Relaxed structures: Pd5Ni7

Films of Pd5Ni7 with (100) faces were cut to different thicknesses. Each has the bulk's composition, and bare surfaces. Indices refer to the conventional cell of the ordered crystal (C2/m). On the hexagonal axes of the simpler crystal in which Ni and Pd aren't told apart, (100) is of the type {10-12}. The in-plane lattice was held at the bulk's, and all atoms relaxed.

Pd5Ni7 (C2/m), spin-polarized, relaxed in PBEsol:
{"group": "C2/m", "cell": {"a": 13.263, "b": 2.627, "c": 9.619, "beta": 118.13}, "sites": [["Ni", "2a", 0, 0, 0], ["Ni", "4i", 0.0304, 0.5, 0.2537], ["Ni", "4i", 0.1317, 0, 0.7463], ["Ni", "4i", 0.1656, 0, 0.4936], ["Pd", "2d", 0, 0.5, 0.5], ["Pd", "4i", 0.1601, 0.5, 0.9919], ["Pd", "4i", 0.2003, 0, 0.2582]]}

The (100) surface of Pd5Ni7 (C2/m), 5.8 Å film, spin-polarized, relaxed in r2SCAN:
12
Lattice="9.7098 0 0 0 2.6523 0 0 0 17.6864" pbc="T T F"
Pd 4.421 1.326 6.602
Pd 2.036 0 6.875
Ni 6.886 1.326 7.011
Ni 9.604 1.326 7.34
Ni 5.422 0 8.547
Pd 8.01 0 8.843
Ni 3.155 1.326 8.843
Ni 0.889 0 9.139
Ni 6.417 1.326 10.347
Ni 9.134 1.326 10.676
Pd 4.275 0 10.811
Pd 1.889 1.326 11.084

The (100) surface of Pd5Ni7 (C2/m), 5.8 Å film, spin-polarized, relaxed in PBEsol:
12
Lattice="9.6196 0 0 0 2.627 0 0 0 17.6864" pbc="T T F"
Pd 4.351 1.313 6.605
Pd 2.007 0 6.866
Ni 6.806 1.313 7.054
Ni 9.491 1.313 7.341
Ni 5.349 0 8.554
Pd 7.936 0 8.843
Ni 3.126 1.313 8.843
Ni 0.903 0 9.132
Ni 6.381 1.313 10.346
Ni 9.066 1.313 10.632
Pd 4.246 0 10.82
Pd 1.901 1.313 11.081

The (100) surface of Pd5Ni7 (C2/m), 11.7 Å film, spin-polarized, relaxed in r2SCAN:
24
Lattice="9.7098 0 0 0 2.6523 0 0 0 23.5354" pbc="T T F"
Pd 4.438 1.326 6.562
Pd 2.033 0 6.827
Ni 6.914 1.326 7.014
Ni 9.632 1.326 7.37
Ni 5.457 0 8.507
Pd 8.048 0 8.833
Ni 3.132 1.326 8.758
Ni 0.907 0 9.164
Ni 6.449 1.326 10.379
Pd 4.228 0 10.693
Ni 9.121 1.326 10.79
Pd 1.912 1.326 11.166
Pd 7.554 0 12.369
Ni 0.346 0 12.746
Pd 5.239 1.326 12.842
Ni 3.017 0 13.157
Ni 8.56 1.326 14.372
Pd 1.419 1.326 14.702
Ni 6.335 0 14.777
Ni 4.009 1.326 15.028
Ni 9.545 0 16.166
Ni 2.553 0 16.522
Pd 7.433 1.326 16.708
Pd 5.028 0 16.973

The (100) surface of Pd5Ni7 (C2/m), 11.7 Å film, spin-polarized, relaxed in PBEsol:
24
Lattice="9.6196 0 0 0 2.627 0 0 0 23.5354" pbc="T T F"
Pd 4.358 1.313 6.587
Pd 1.993 0 6.854
Ni 6.835 1.313 7.072
Ni 9.491 1.313 7.364
Ni 5.379 0 8.525
Ni 3.086 1.313 8.801
Pd 7.962 0 8.879
Ni 0.898 0 9.166
Ni 6.389 1.313 10.407
Pd 4.187 0 10.712
Ni 9.04 1.313 10.793
Pd 1.889 1.313 11.163
Pd 7.489 0 12.372
Ni 0.338 0 12.743
Pd 5.191 1.313 12.823
Ni 2.99 0 13.128
Ni 8.48 1.313 14.369
Ni 6.293 0 14.734
Pd 1.416 1.313 14.657
Ni 3.999 1.313 15.011
Ni 9.507 0 16.172
Ni 2.543 0 16.463
Pd 7.385 1.313 16.681
Pd 5.021 0 16.948

The (100) surface of Pd5Ni7 (C2/m), 17.5 Å film, spin-polarized, relaxed in r2SCAN:
36
Lattice="9.7098 0 0 0 2.6523 0 0 0 29.3844" pbc="T T F"
Pd 4.462 1.326 6.541
Pd 2.05 0 6.799
Ni 6.94 1.326 6.997
Ni 9.652 1.326 7.354
Ni 5.481 0 8.486
Ni 3.14 1.326 8.729
Pd 8.07 0 8.821
Ni 0.931 0 9.148
Ni 6.467 1.326 10.36
Pd 4.237 0 10.654
Ni 9.142 1.326 10.781
Pd 1.93 1.326 11.158
Pd 7.57 0 12.355
Ni 0.37 0 12.745
Pd 5.228 1.326 12.796
Ni 3.028 0 13.165
Ni 8.608 1.326 14.355
Ni 6.311 0 14.692
Pd 1.456 1.326 14.692
Ni 4.014 1.326 15.029
Ni 9.593 0 16.219
Ni 2.542 0 16.64
Pd 7.394 1.326 16.589
Pd 5.052 0 17.029
Pd 0.982 1.326 18.226
Ni 3.48 1.326 18.604
Pd 8.385 0 18.731
Ni 6.155 1.326 19.024
Ni 1.982 0 20.236
Pd 4.552 0 20.564
Ni 9.482 1.326 20.655
Ni 7.141 0 20.899
Ni 2.97 1.326 22.03
Ni 5.681 1.326 22.387
Pd 0.862 0 22.585
Pd 8.16 1.326 22.843

The (100) surface of Pd5Ni7 (C2/m), 17.5 Å film, spin-polarized, relaxed in PBEsol:
36
Lattice="9.6196 0 0 0 2.627 0 0 0 29.3844" pbc="T T F"
Pd 4.371 1.313 6.584
Pd 2.001 0 6.851
Ni 6.855 1.313 7.079
Ni 9.501 1.313 7.373
Ni 5.392 0 8.519
Ni 3.088 1.313 8.791
Pd 7.975 0 8.893
Ni 0.912 0 9.175
Ni 6.386 1.313 10.407
Pd 4.184 0 10.694
Ni 9.056 1.313 10.808
Pd 1.899 1.313 11.172
Pd 7.49 0 12.358
Ni 0.355 0 12.764
Pd 5.169 1.313 12.805
Ni 2.983 0 13.148
Ni 8.503 1.313 14.347
Ni 6.252 0 14.692
Pd 1.442 1.313 14.692
Ni 4.001 1.313 15.037
Ni 9.521 0 16.237
Ni 2.53 0 16.621
Pd 7.336 1.313 16.579
Pd 5.015 0 17.026
Pd 0.986 1.313 18.212
Ni 3.449 1.313 18.577
Pd 8.32 0 18.69
Ni 6.119 1.313 18.977
Ni 1.973 0 20.209
Pd 4.53 0 20.492
Ni 9.417 1.313 20.593
Ni 7.113 0 20.865
Ni 3.003 1.313 22.011
Ni 5.65 1.313 22.306
Pd 0.884 0 22.533
Pd 8.134 1.313 22.8
